Relaxed structures from a DFT study of interstitial N in InSe (R3m)

They can include metastable forms and reference structures, such as a clean host or a free molecule. Learned potentials proposed many of the starting structures, and made any amorphous part.

A periodic cell (In24NSe24, charge -3), relaxed in r2SCAN+rVV10:
49
Lattice="-8.0384 2.3205 -8.4174 -2.0096 -8.1217 -8.4174 -10.048 1.1602 8.4174" pbc="T T T"
In -9.972 -5.768 -14.066
Se -10.076 -3.479 -12.759
Se -10.122 -5.838 -9.839
Se -6.03 -5.776 -9.752
Se -8.017 -2.334 -9.749
Se -12.051 -2.327 -9.631
In -16.149 -4.703 -8.439
In -12.027 -4.697 -8.434
In -8.081 -4.67 -8.411
In -9.961 -1.209 -8.418
In -4.139 -4.572 -8.258
In -6.046 -1.2 -8.3
N -5.94 -3.464 -6.575
In -11.96 -4.659 -5.653
In -7.686 -4.457 -5.679
In -16.134 -4.717 -5.647
In -5.989 -1.492 -5.558
In -14.097 -1.176 -5.648
In -9.97 -1.203 -5.64
In -4.264 -4.482 -5.512
Se -10.024 1.158 -4.464
Se -14.023 -5.769 -4.418
Se -9.933 -5.736 -4.414
Se -16.116 -2.343 -4.432
Se -12.061 -2.316 -4.422
Se -14.06 1.149 -4.415
Se -6.031 1.092 -4.359
Se -6.043 -5.953 -4.124
Se -8.149 -2.277 -4.136
Se -3.862 -2.239 -4.055
Se -12.087 -4.63 -1.368
Se -16.094 2.342 -1.376
Se -14.11 -1.161 -1.313
Se -8.054 -4.656 -1.237
Se -10.1 -1.15 -1.217
Se -1.982 -1.154 -1.172
Se -6.019 -1.147 -1.229
Se -12.073 2.266 -1.21
In -11.978 -6.891 -0.032
In -10.145 -3.52 -0.036
In -6.049 -3.483 0.003
In -12.168 -0.068 0.047
In -8.061 0.056 -0.032
In -4.004 0.099 -0.002
In -10.143 -3.497 2.756
In -12.105 -0.029 2.829
In -7.992 0.097 2.753
In -4.005 0.065 2.777
Se -9.984 -1.146 3.983

A periodic cell (In24NSe24, charge -1), relaxed in r2SCAN+rVV10:
49
Lattice="-8.0384 2.3205 -8.4174 -2.0096 -8.1217 -8.4174 -10.048 1.1602 8.4174" pbc="T T T"
In -10.098 -5.805 -14.102
Se -10.178 -3.42 -12.93
Se -6.105 -5.946 -9.955
Se -9.995 -5.758 -9.729
Se -7.977 -2.372 -9.676
Se -12.054 -2.313 -9.687
In -16.12 -4.643 -8.452
In -11.999 -4.652 -8.447
In -7.832 -4.693 -8.394
In -14.093 -1.187 -8.419
In -9.996 -1.206 -8.436
N -5.357 -3.831 -7.076
In -7.944 -4.707 -5.667
In -16.149 -4.65 -5.665
In -12.024 -4.635 -5.674
In -5.932 -1.262 -5.716
In -10.018 -1.19 -5.659
In -14.088 -1.18 -5.639
In -4.312 -4.466 -5.381
Se -14.067 -5.771 -4.45
Se -7.982 -2.354 -4.438
Se -16.129 -2.317 -4.392
Se -12.047 -2.323 -4.389
Se -10.064 1.133 -4.395
Se -14.09 1.171 -4.442
Se -6.106 1.157 -4.432
Se -10.067 -5.772 -4.342
Se -6.148 -5.931 -4.155
Se -4.003 -2.139 -4.132
Se -14.005 -1.008 -1.559
Se -8.079 -4.625 -1.287
Se -1.989 -1.2 -1.274
Se -10.039 -1.129 -1.286
Se -16.096 2.328 -1.313
Se -12.139 -4.584 -1.189
Se -6.054 -1.173 -1.228
Se -12.046 2.316 -1.229
In -14.308 -3.33 -0.317
In -10.066 -3.436 -0.012
In -15.96 -0.099 -0.026
In -12.099 -0.038 -0.024
In -3.997 0.013 -0.043
In -8.051 0.077 -0.021
In -10.092 -3.439 2.761
In -12.122 -0.021 2.778
In -4.014 0.03 2.758
In -8.069 0.07 2.765
Se -10.063 -1.131 4.032
In -10.043 1.149 8.389

A periodic cell (In24NSe24, charge +1), relaxed in r2SCAN+rVV10:
49
Lattice="-8.0384 2.3205 -8.4174 -2.0096 -8.1217 -8.4174 -10.048 1.1602 8.4174" pbc="T T T"
In -10.082 -5.732 -14.087
Se -10.021 -3.424 -12.804
Se -5.999 -5.82 -9.824
Se -11.949 -2.31 -9.761
Se -10.015 -5.787 -9.74
Se -7.856 -2.276 -9.539
In -7.977 -4.678 -8.472
In -12.026 -4.633 -8.468
In -15.978 -4.676 -8.421
In -9.976 -1.176 -8.408
In -5.759 -1.353 -8.201
N -5.613 -1.879 -6.14
In -3.943 -4.849 -5.875
In -14.096 -1.125 -5.756
In -12.029 -4.652 -5.672
In -7.958 -4.629 -5.702
In -15.989 -4.632 -5.646
In -10.158 -1.147 -5.636
Se -4.07 -2.316 -5.122
Se -10.006 -5.858 -4.464
Se -5.948 -5.791 -4.457
Se -14.021 -5.834 -4.368
Se -16.066 -2.272 -4.439
Se -12.168 -2.325 -4.42
In -6.49 -0.983 -4.391
Se -14.047 1.157 -4.432
Se -10.06 1.193 -4.401
Se -6.04 1.514 -4.201
Se -8.477 -2.55 -4.111
Se -11.916 -4.765 -1.438
Se -9.972 -1.186 -1.4
Se -5.958 -1.182 -1.44
Se -12 2.382 -1.405
Se -7.99 -4.723 -1.344
Se -13.951 -1.213 -1.322
Se -1.931 -1.216 -1.329
Se -15.979 2.125 -1.063
In -13.94 -3.608 -0.215
In -11.933 0.059 -0.183
In -9.998 -3.511 -0.113
In -5.975 -3.534 -0.131
In -7.998 -0.011 -0.111
In -3.93 0.005 -0.117
In -18.023 3.433 -0.033
In -11.868 0.125 2.567
In -10.043 -3.482 2.677
In -8.003 -0.03 2.684
In -4.035 0.004 2.693
Se -10.037 -1.163 3.953

A periodic cell (In24NSe24, charge -2, atomic moments summing to 0.6 μB), relaxed in r2SCAN+rVV10:
49
Lattice="-8.0384 2.3205 -8.4174 -2.0096 -8.1217 -8.4174 -10.048 1.1602 8.4174" pbc="T T T"
In -9.97 -5.844 -14.027
Se -10 -3.535 -12.701
Se -10.172 -5.86 -9.819
Se -6.081 -5.804 -9.79
Se -8.051 -2.306 -9.751
Se -12.09 -2.322 -9.659
In -8.159 -4.702 -8.528
In -12.082 -4.677 -8.428
In -16.142 -4.613 -8.414
In -10.028 -1.171 -8.442
In -4.377 -4.424 -8.234
N -5.608 -3.721 -6.563
In -7.579 -4.582 -5.825
In -5.844 -1.571 -5.809
In -11.945 -4.66 -5.652
In -9.975 -1.225 -5.668
In -16.11 -4.703 -5.623
In -14.064 -1.194 -5.629
In -4.137 -4.576 -5.201
Se -9.894 -5.719 -4.456
Se -13.997 -5.775 -4.42
Se -16.076 -2.35 -4.379
Se -12.024 -2.332 -4.396
Se -7.985 -2.347 -4.405
Se -6.003 1.008 -4.442
Se -14.057 1.134 -4.403
Se -10.016 1.102 -4.417
Se -6.11 -6.002 -4.065
Se -3.894 -2.164 -4.039
Se -14.123 -1.085 -1.357
Se -16.146 2.495 -1.373
Se -8.106 -4.598 -1.252
Se -12.237 -4.523 -1.156
Se -10.11 -1.159 -1.233
Se -6.053 -1.145 -1.222
Se -2.009 -1.12 -1.195
Se -12.12 2.288 -1.215
In -16.115 0.168 -0.089
In -12.081 -6.847 0.038
In -10.154 -3.477 0.027
In -6.077 -3.475 0.013
In -12.164 -0.05 0.043
In -8.093 0.02 0.004
In -4.038 0.091 0.01
In -10.071 -3.482 2.809
In -12.077 -0.039 2.835
In -3.983 0.024 2.804
In -7.998 0.086 2.785
Se -9.987 -1.139 4.039

A periodic cell (In24NSe24, atomic moments summing to 0.7 μB), relaxed in r2SCAN+rVV10:
49
Lattice="-8.0384 2.3205 -8.4174 -2.0096 -8.1217 -8.4174 -10.048 1.1602 8.4174" pbc="T T T"
In -10.102 -5.804 -14.086
Se -10.07 -3.462 -12.821
Se -6.154 -5.92 -9.907
Se -10.067 -5.784 -9.744
Se -12.063 -2.314 -9.719
Se -8.012 -2.347 -9.672
In -12.059 -4.639 -8.452
In -8.003 -4.693 -8.446
In -16.124 -4.643 -8.444
In -10.039 -1.171 -8.442
In -8.047 2.288 -8.436
N -4.993 -3.985 -7.065
In -8.022 -4.67 -5.669
In -16.129 -4.634 -5.658
In -12.065 -4.609 -5.671
In -14.086 -1.16 -5.654
In -10.046 -1.168 -5.654
In -5.981 -1.172 -5.658
In -4.183 -4.531 -5.204
Se -14.075 -5.764 -4.409
Se -10.079 -5.774 -4.381
Se -16.112 -2.307 -4.388
Se -12.065 -2.303 -4.376
Se -8.008 -2.332 -4.42
Se -14.09 1.178 -4.423
Se -10.076 1.154 -4.38
Se -6.092 1.18 -4.403
Se -6.175 -5.903 -4.203
Se -4.005 -2.126 -4.167
Se -14.032 -1.008 -1.514
Se -12.056 -4.651 -1.28
Se -8.067 -4.633 -1.295
Se -6.062 -1.175 -1.275
Se -2.007 -1.169 -1.297
Se -10.054 -1.146 -1.306
Se -16.101 2.303 -1.285
Se -12.076 2.329 -1.27
In -14.199 -3.411 -0.479
In -6.049 -3.499 -0.02
In -10.051 -3.445 -0.017
In -16.005 -0.077 -0.01
In -12.08 -0.011 -0.033
In -8.058 0.036 -0.032
In -4.025 -0.008 -0.042
In -10.066 -3.421 2.763
In -12.093 0.01 2.772
In -8.065 0.043 2.754
In -4.028 0.017 2.753
Se -10.065 -1.118 4.048

A periodic cell (In24NSe24, charge +1), relaxed in r2SCAN+rVV10:
49
Lattice="-8.0384 2.3205 -8.4174 -2.0096 -8.1217 -8.4174 -10.048 1.1602 8.4174" pbc="T T T"
In -9.754 -5.977 -13.996
Se -10.009 -3.585 -12.946
Se -10.076 -5.793 -9.779
Se -6.073 -5.759 -9.761
Se -12.093 -2.342 -9.747
Se -8.037 -2.309 -9.727
In -12.063 -4.656 -8.469
In -8.105 -4.642 -8.462
In -10.073 -1.21 -8.478
In -15.873 -4.56 -8.301
In -6.151 -1.326 -8.176
N -19.16 -4.561 -7.602
In -12.023 -4.667 -5.677
In -8.054 -4.681 -5.662
In -3.997 -4.715 -5.741
In -10.026 -1.221 -5.708
In -14.09 -1.15 -5.704
In -15.973 -4.635 -5.534
In -6.004 -1.345 -5.425
Se -9.958 1.154 -4.576
Se -5.999 -5.844 -4.454
Se -12.068 -2.307 -4.461
Se -10.041 -5.85 -4.373
Se -16.063 -2.279 -4.351
Se -14.04 1.173 -4.433
Se -13.966 -5.855 -4.34
Se -3.907 -2.479 -4.336
Se -8.124 -2.41 -4.295
Se -5.831 1.019 -4.241
Se -12.151 -4.23 -1.576
Se -2.243 -1.248 -1.472
Se -6.14 -1.182 -1.365
Se -8.087 -4.701 -1.327
Se -10.123 -1.132 -1.336
Se -14.214 -0.961 -1.291
Se -12.065 2.321 -1.344
In -12.582 -6.54 -0.674
Se -16.237 2.435 -0.425
In -10.065 -3.484 -0.067
In -6.079 -3.491 -0.074
In -14.18 -3.306 -0.097
In -8.12 0.017 -0.073
In -4.176 0.019 -0.107
In -12.099 0.032 -0.025
In -10.014 -3.502 2.707
In -8.033 -0.011 2.711
In -4.012 -0.015 2.668
In -12.043 -0.033 2.762
Se -10.009 -1.194 4.006

A periodic cell (In24NSe24, charge +1), relaxed in r2SCAN+rVV10:
49
Lattice="-8.0384 2.3205 -8.4174 -2.0096 -8.1217 -8.4174 -10.048 1.1602 8.4174" pbc="T T T"
In -10.029 -5.465 -14.009
Se -10.063 -3.241 -12.685
Se -10.064 -5.795 -9.776
Se -12.138 -2.39 -9.794
Se -8.018 -2.365 -9.751
Se -6.007 -5.798 -9.75
In -12.108 -4.697 -8.494
In -8.056 -4.689 -8.47
In -16.145 -4.616 -8.477
In -10.12 -1.32 -8.512
In -4.213 -4.667 -8.191
N -19.488 -3.894 -7.613
In -16.088 -4.579 -5.704
In -12.077 -4.601 -5.709
In -8.071 -4.614 -5.671
In -14.069 -1.171 -5.717
In -10.06 -1.148 -5.737
In -6.076 -1.069 -5.743
In -4.165 -4.522 -5.437
Se -9.993 1.246 -4.584
Se -8.044 -2.261 -4.456
Se -14.057 1.159 -4.477
Se -6.088 1.257 -4.494
Se -14.081 -5.733 -4.408
Se -10.086 -5.743 -4.395
Se -16.037 -2.303 -4.356
Se -12.041 -2.286 -4.42
Se -6.146 -5.816 -4.295
Se -4.102 -2.14 -4.349
Se -15.768 2.055 -1.606
Se -2.214 -1.325 -1.461
Se -8.121 -4.621 -1.338
Se -13.967 -1.364 -1.279
Se -6.067 -1.154 -1.331
Se -10.063 -1.134 -1.341
Se -12.104 2.268 -1.32
In -17.997 2.823 -0.709
Se -12.008 -4.842 -0.42
In -6.062 -3.5 -0.089
In -15.981 -0.149 -0.098
In -8.062 0.033 -0.061
In -4.077 0.024 -0.058
In -12.06 -0.019 -0.01
In -9.874 -3.305 0.111
In -8.042 0.068 2.731
In -4.047 0.068 2.715
In -12.078 0.052 2.773
In -9.989 -3.371 2.875
Se -10.036 -1.028 4.076

A periodic cell (In24NSe24, atomic moments summing to 0.7 μB), relaxed in r2SCAN+rVV10:
49
Lattice="-8.0384 2.3205 -8.4174 -2.0096 -8.1217 -8.4174 -10.048 1.1602 8.4174" pbc="T T T"
In -9.937 -5.809 -14.04
Se -9.997 -3.492 -12.778
Se -10 -5.795 -9.715
Se -6.023 -5.775 -9.661
Se -12.039 -2.285 -9.719
Se -8.007 -2.328 -9.645
In -16.091 -4.575 -8.514
In -12.014 -4.616 -8.481
In -20.053 -4.627 -8.408
In -8.037 -4.643 -8.361
In -4.011 -4.644 -8.383
In -10.035 -1.196 -8.386
In -12.08 -4.527 -5.716
In -16.016 -4.427 -5.744
In -18.043 -1.195 -5.673
In -4.024 -4.72 -5.606
In -8.091 -4.64 -5.568
In -14.054 -1.117 -5.641
In -10.005 -1.121 -5.613
In -5.941 -1.141 -5.602
In -12.006 2.326 -5.624
N -14.067 -5.065 -5.058
Se -12.033 -2.259 -4.368
Se -7.993 -2.283 -4.353
Se -14.027 1.192 -4.363
Se -9.968 1.196 -4.355
Se -5.851 1.213 -4.398
Se -10.171 -5.779 -4.35
Se -6.057 -5.822 -4.324
Se -4.014 -2.429 -4.316
Se -16.046 -2.236 -4.32
Se -8.029 -4.578 -1.363
Se -12.063 -4.632 -1.277
Se -6.004 -1.128 -1.267
Se -16.072 2.314 -1.306
Se -12.047 2.313 -1.256
Se -1.98 -1.187 -1.203
Se -14.016 -1.144 -1.202
Se -10.058 -1.109 -1.233
In -10.038 -3.468 -0.042
In -6.027 -3.467 -0.022
In -16.05 0.02 0.029
In -8.016 0.027 0.005
In -3.999 0.019 0.013
In -12.038 0.047 0.095
In -8.017 0.024 2.792
In -11.978 -0.17 2.892
Se -9.932 -1.261 4.085
Se -12.244 1.778 4.646

A periodic cell (In24NSe24, charge -1), relaxed in r2SCAN+rVV10:
49
Lattice="-8.0384 2.3205 -8.4174 -2.0096 -8.1217 -8.4174 -10.048 1.1602 8.4174" pbc="T T T"
In -9.944 -5.867 -14.143
Se -10.026 -3.557 -12.847
Se -14.106 -5.649 -9.885
Se -8.171 -2.35 -9.863
Se -10.12 -5.765 -9.717
Se -6.074 -5.762 -9.695
Se -12.136 -2.31 -9.683
In -16.122 -4.424 -8.618
In -8.107 -4.603 -8.455
In -10.09 -1.153 -8.482
In -12.152 -4.638 -8.426
In -15.784 -5.092 -5.951
In -5.445 -1.113 -5.971
In -3.978 -4.64 -5.653
In -7.997 -4.529 -5.674
In -14.09 -1.18 -5.663
In -9.925 -1.156 -5.711
In -12.027 2.283 -5.674
In -12.039 -4.625 -5.621
In -18.019 -1.247 -5.623
Se -7.849 -2.195 -4.562
Se -5.874 1.109 -4.569
Se -6.021 -5.82 -4.458
Se -16.027 -2.489 -4.527
Se -11.977 -2.252 -4.457
Se -9.983 -5.723 -4.379
Se -14.047 1.158 -4.392
Se -9.976 1.16 -4.438
Se -13.933 -5.546 -4.055
Se -4.161 -2.527 -4.094
Se -14.155 -1.182 -1.479
Se -8.141 -4.393 -1.405
Se -16.103 2.369 -1.408
Se -12.066 -4.57 -1.256
Se -6.137 -1.072 -1.303
Se -2.063 -1.126 -1.312
Se -10.325 -0.955 -0.969
In -16.211 -0.033 -0.218
In -12.058 -6.94 -0.084
In -12.522 0.302 -0.05
In -14.106 -3.397 -0.038
In -10.116 -3.381 0.049
In -6.103 -3.4 -0.033
In -4.092 0.031 -0.037
In -8.114 0.089 0.031
N -13.346 0.814 1.83
In -7.996 0.074 2.796
In -12.19 0.103 3.488
Se -9.989 -1.186 4.021

A periodic cell (In64NSe64, charge -1), relaxed in r2SCAN+rVV10:
129
Lattice="-16.0767 0 0 -8.0384 -13.9229 0 -8.0384 -4.641 16.8348" pbc="T T T"
In -16.132 -13.863 0.045
In -10.113 -3.444 0.048
N -21.361 -13.176 1.837
In -23.517 -13.915 2.482
In -21.803 -10.945 2.484
In -9.904 -10.52 2.705
In -16.025 -6.978 2.724
In -11.934 -13.974 2.762
In -15.99 -13.898 2.809
In -18.053 -10.472 2.805
In -13.978 -10.456 2.753
In -20.119 -7 2.762
In -11.992 -7.015 2.757
In -7.926 -7.027 2.77
In -14.014 -3.48 2.803
In -10.018 -3.548 2.812
In -5.994 -3.491 2.769
In -18.055 -3.431 2.758
In -20.208 -13.845 3.482
Se -23.945 -11.691 3.879
Se -22.052 -8.302 3.896
Se -17.898 -1.11 3.894
Se -11.957 -11.621 3.986
Se -9.977 -8.191 3.986
Se -18.037 -8.106 3.985
Se -14.023 -8.139 4.019
Se -16.056 -4.673 3.987
Se -7.985 -4.681 4.046
Se -3.981 -4.655 4.005
Se -5.955 -1.174 4.043
Se -15.991 -11.576 4.055
Se -12.029 -4.71 4.058
Se -9.97 -1.191 4.052
Se -19.959 -11.38 4.372
Se -14.182 -1.373 4.367
Se -24.134 -13.908 7.134
Se -16.088 -13.913 7.128
Se -12.064 -13.91 7.121
Se -22.131 -10.435 7.137
Se -14.076 -10.426 7.146
Se -10.049 -10.441 7.116
Se -20.105 -6.96 7.107
Se -16.079 -6.961 7.13
Se -12.076 -6.964 7.144
Se -8.051 -6.964 7.124
Se -18.095 -3.471 7.108
Se -10.063 -3.478 7.127
Se -6.038 -3.476 7.129
Se -20.109 -13.915 7.177
Se -18.07 -10.419 7.179
Se -14.077 -3.508 7.171
In -24.136 -16.234 8.391
In -14.073 -12.755 8.394
In -22.142 -12.743 8.418
In -18.081 -12.748 8.419
In -10.063 -12.749 8.403
In -20.118 -9.269 8.395
In -16.069 -9.256 8.44
In -12.051 -9.286 8.402
In -8.058 -9.277 8.408
In -18.1 -5.793 8.378
In -14.085 -5.819 8.435
In -10.058 -5.801 8.393
In -6.035 -5.805 8.386
In -12.069 -2.333 8.418
In -8.052 -2.315 8.392
In -4.023 -2.311 8.387
In -28.138 -16.229 11.175
In -24.138 -16.233 11.178
In -20.113 -16.237 11.2
In -16.093 -16.232 11.178
In -22.124 -12.753 11.202
In -18.1 -12.754 11.2
In -26.141 -12.742 11.188
In -14.09 -12.744 11.179
In -24.137 -9.274 11.193
In -20.112 -9.265 11.181
In -16.089 -9.251 11.22
In -12.065 -9.274 11.188
In -22.116 -5.803 11.175
In -18.102 -5.79 11.167
In -14.104 -5.806 11.216
In -10.074 -5.793 11.177
Se -12.079 -13.904 12.44
Se -8.062 -6.948 12.443
Se -6.038 -3.474 12.43
Se -24.138 -13.917 12.46
Se -20.111 -13.916 12.464
Se -16.087 -13.917 12.457
Se -22.12 -10.427 12.46
Se -18.107 -10.429 12.459
Se -14.076 -10.428 12.459
Se -10.063 -10.432 12.475
Se -12.077 -6.957 12.458
Se -20.102 -6.949 12.453
Se -16.122 -6.936 12.498
Se -18.101 -3.478 12.451
Se -14.092 -3.47 12.457
Se -10.059 -3.476 12.451
Se -16.082 -16.235 15.448
Se -28.134 -16.129 15.382
Se -14.102 -12.613 15.445
Se -22.193 -5.843 15.383
Se -10.187 -5.837 15.444
Se -20.104 -16.242 15.521
Se -22.094 -12.756 15.519
Se -18.081 -12.733 15.525
Se -12.093 -9.252 15.522
Se -14.172 -5.767 15.55
Se -24.137 -16.213 15.572
Se -26.136 -12.763 15.565
Se -24.108 -9.259 15.556
Se -20.117 -9.26 15.572
Se -16.147 -9.193 15.555
Se -18.347 -5.64 15.896
In -14.081 -14.935 16.659
In -8.164 -4.694 16.658
In -28.583 -18.293 16.807
In -26.186 -15.094 16.832
In -22.094 -15.069 16.804
In -18.062 -15.083 16.759
In -24.106 -11.596 16.786
In -20.092 -11.6 16.808
In -12.078 -11.565 16.811
In -16.099 -11.532 16.82
In -22.117 -8.051 16.828
In -14.095 -8.091 16.814
In -10.078 -8.116 16.808
In -12.119 -4.638 16.811

A periodic cell (In64NSe64, charge +1), relaxed in r2SCAN+rVV10:
129
Lattice="-16.0767 0 0 -8.0384 -13.9229 0 -8.0384 -4.641 16.8348" pbc="T T T"
In -24.112 -13.949 2.736
In -16.058 -13.942 2.729
In -12.071 -13.949 2.718
In -14.065 -10.444 2.742
In -20.084 -6.968 2.739
In -16.072 -6.969 2.748
In -12.055 -6.974 2.748
In -18.075 -3.498 2.744
In -14.066 -3.501 2.744
In -10.054 -3.501 2.745
In -6.022 -3.478 2.724
In -20.115 -13.925 2.773
In -22.096 -10.462 2.753
In -10.034 -10.461 2.756
In -18.099 -10.443 2.768
In -8.031 -6.993 2.761
Se -20.096 -11.611 4.048
Se -16.074 -11.624 3.992
Se -12.059 -11.634 3.991
Se -8.028 -11.635 4.015
Se -18.079 -8.119 4.031
Se -14.065 -8.133 4.023
Se -10.05 -8.142 4.026
Se -6.007 -8.139 4.015
Se -16.073 -4.654 4.028
Se -12.058 -4.657 4.025
Se -8.023 -4.65 3.992
Se -4.024 -4.643 4.001
Se -14.078 -1.191 4.03
Se -10.037 -1.167 3.989
Se -6.025 -1.175 4.011
Se -2.024 -1.169 3.996
Se -9.976 -10.523 7.022
Se -7.944 -7.005 7.011
Se -10.034 -3.429 7.027
Se -24.078 -14.005 7.124
Se -20.095 -13.957 7.117
Se -16.067 -13.927 7.093
Se -12.048 -13.941 7.107
Se -22.074 -10.47 7.108
Se -14.099 -10.473 7.052
Se -18.06 -10.437 7.119
Se -20.028 -6.967 7.123
Se -11.97 -7.026 7.121
Se -18.059 -3.508 7.149
Se -6.011 -3.487 7.106
Se -15.945 -6.92 7.342
Se -14.03 -3.652 7.377
In -9.918 -5.771 8.216
In -12.013 -9.414 8.257
In -8.025 -9.302 8.334
In -26.092 -12.806 8.357
In -22.096 -12.786 8.388
In -18.079 -12.774 8.366
In -14.063 -12.771 8.366
In -20.079 -9.291 8.389
In -16.051 -9.322 8.421
In -22.073 -5.818 8.351
In -20.084 -2.33 8.387
In -12.001 -2.33 8.412
In -8.029 -2.32 8.36
In -18.064 -5.802 8.451
In -16.073 -2.362 8.453
In -13.829 -5.982 8.633
N -13.694 -6.502 10.673
In -12.042 -9.518 11.021
In -9.901 -5.665 10.974
In -26.138 -12.756 11.148
In -24.132 -9.289 11.124
In -22.183 -5.805 11.139
In -28.17 -16.231 11.176
In -24.215 -16.174 11.225
In -20.049 -16.232 11.192
In -16.088 -16.22 11.155
In -22.116 -12.765 11.174
In -18.098 -12.756 11.152
In -14.093 -12.756 11.16
In -20.103 -9.291 11.174
In -16.04 -9.267 11.196
In -18.249 -5.778 11.225
Se -12.158 -6.941 11.713
Se -16.092 -13.915 12.436
Se -12.075 -13.905 12.428
Se -18.095 -10.458 12.434
Se -22.133 -10.436 12.421
Se -10.043 -10.443 12.439
Se -8.13 -6.97 12.406
In -14.548 -5.623 12.421
Se -6.063 -3.489 12.425
Se -24.151 -13.861 12.472
Se -20.097 -13.909 12.451
Se -14.042 -10.435 12.463
Se -20.236 -6.978 12.461
Se -18.143 -3.468 12.506
Se -10.034 -3.5 12.462
Se -22.143 -17.052 12.662
Se -16.55 -7.154 12.751
Se -14.079 -5.822 15.447
Se -16.073 -16.251 15.524
Se -28.143 -16.249 15.526
Se -24.142 -16.229 15.543
Se -20.081 -16.232 15.53
Se -26.122 -12.77 15.526
Se -22.102 -12.766 15.521
Se -18.084 -12.778 15.523
Se -14.065 -12.776 15.524
Se -24.112 -9.29 15.514
Se -20.098 -9.298 15.512
Se -16.092 -9.331 15.539
Se -12.045 -9.284 15.49
Se -22.114 -5.813 15.518
Se -10.055 -5.829 15.49
Se -18.136 -5.801 15.567
In -28.181 -18.551 16.826
In -26.156 -15.077 16.819
In -22.106 -15.08 16.793
In -18.066 -15.085 16.809
In -14.066 -15.092 16.802
In -24.111 -11.606 16.794
In -20.09 -11.612 16.795
In -16.076 -11.649 16.814
In -12.054 -11.607 16.783
In -14.069 -8.174 16.761
In -22.102 -8.134 16.79
In -18.1 -8.146 16.798
In -10.042 -8.137 16.791
In -8.045 -4.655 16.779
In -16.106 -4.634 16.774
In -12.036 -4.639 16.754

A periodic cell (In64NSe64, atomic moments summing to 0.6 μB), relaxed in r2SCAN+rVV10:
129
Lattice="-16.0767 0 0 -8.0384 -13.9229 0 -8.0384 -4.641 16.8348" pbc="T T T"
In -24.108 -13.921 2.773
In -20.093 -13.927 2.765
In -16.079 -13.934 2.759
In -12.055 -13.932 2.76
In -22.103 -10.451 2.771
In -14.066 -10.453 2.751
In -18.095 -10.44 2.756
In -10.038 -10.45 2.751
In -20.087 -6.964 2.773
In -16.08 -6.961 2.761
In -12.049 -6.957 2.752
In -8.033 -6.961 2.762
In -18.08 -3.489 2.773
In -14.074 -3.476 2.755
In -10.042 -3.475 2.756
In -6.027 -3.485 2.772
Se -20.093 -11.608 4.04
Se -16.086 -11.609 4.01
Se -12.051 -11.607 4.021
Se -8.038 -11.602 4.044
Se -18.079 -8.126 4.042
Se -14.06 -8.128 4.014
Se -10.046 -8.131 4.023
Se -6.026 -8.125 4.033
Se -16.07 -4.647 4.041
Se -12.058 -4.631 4.01
Se -8.041 -4.644 4.036
Se -4.017 -4.644 4.042
Se -14.064 -1.164 4.04
Se -10.046 -1.164 4.04
Se -6.027 -1.162 4.035
Se -2.007 -1.166 4.034
Se -14.175 -10.558 6.938
Se -12.01 -6.817 6.925
Se -24.108 -13.927 7.124
Se -20.091 -13.93 7.12
Se -16.068 -13.94 7.137
Se -12.047 -13.949 7.119
Se -18.083 -10.453 7.124
Se -10.021 -10.46 7.132
Se -22.101 -10.447 7.124
Se -20.068 -6.97 7.121
Se -8.015 -6.957 7.123
Se -18.06 -3.501 7.124
Se -14.055 -3.496 7.131
Se -10.03 -3.485 7.141
Se -6.009 -3.492 7.114
Se -16.018 -6.998 7.165
In -12.165 -9.223 7.938
In -26.125 -12.795 8.397
In -22.095 -12.77 8.394
In -18.085 -12.769 8.393
In -14.05 -12.77 8.384
In -24.091 -9.267 8.396
In -20.08 -9.291 8.393
In -16.02 -9.336 8.402
In -13.984 -5.854 8.412
In -22.074 -5.805 8.392
In -18.049 -5.824 8.394
In -10.044 -5.818 8.387
In -20.074 -2.348 8.393
In -16.051 -2.333 8.394
In -12.057 -2.327 8.395
In -8.014 -2.335 8.398
N -12.997 -8.689 9.784
In -28.116 -16.266 11.18
In -16.056 -16.255 11.176
In -24.104 -16.246 11.18
In -20.101 -16.242 11.182
In -26.134 -12.786 11.175
In -22.099 -12.769 11.181
In -18.089 -12.765 11.18
In -14.057 -12.76 11.181
In -24.098 -9.26 11.175
In -20.092 -9.29 11.18
In -16.031 -9.327 11.174
In -22.08 -5.805 11.18
In -18.059 -5.817 11.179
In -13.997 -5.824 11.181
In -10.05 -5.811 11.187
In -12.185 -9.198 11.648
Se -16.07 -13.935 12.433
Se -12.058 -13.942 12.449
Se -22.113 -10.446 12.449
Se -18.093 -10.449 12.448
Se -10.035 -10.448 12.432
Se -16.032 -6.989 12.413
Se -10.035 -3.478 12.433
Se -24.118 -13.918 12.451
Se -20.093 -13.925 12.459
Se -20.076 -6.97 12.452
Se -8.023 -6.953 12.453
Se -18.068 -3.497 12.453
Se -14.068 -3.475 12.456
Se -6.012 -3.49 12.456
Se -14.188 -10.554 12.636
Se -12.017 -6.791 12.659
Se -28.129 -16.245 15.539
Se -24.111 -16.241 15.537
Se -20.086 -16.247 15.533
Se -16.067 -16.245 15.536
Se -26.119 -12.759 15.537
Se -22.1 -12.763 15.536
Se -18.074 -12.762 15.535
Se -24.111 -9.281 15.536
Se -20.091 -9.28 15.538
Se -16.074 -9.276 15.545
Se -22.097 -5.797 15.539
Se -18.081 -5.799 15.53
Se -14.069 -5.798 15.55
Se -14.059 -12.777 15.562
Se -12.051 -9.282 15.561
Se -10.025 -5.797 15.562
In -32.133 -18.556 16.824
In -30.138 -15.098 16.822
In -26.121 -15.08 16.806
In -22.096 -15.086 16.802
In -18.077 -15.084 16.801
In -28.125 -11.611 16.822
In -24.108 -11.601 16.808
In -20.087 -11.603 16.802
In -16.072 -11.6 16.811
In -26.108 -8.121 16.822
In -22.102 -8.118 16.805
In -18.083 -8.114 16.808
In -14.069 -8.117 16.821
In -20.085 -4.642 16.811
In -16.08 -4.638 16.811
In -12.051 -4.639 16.809
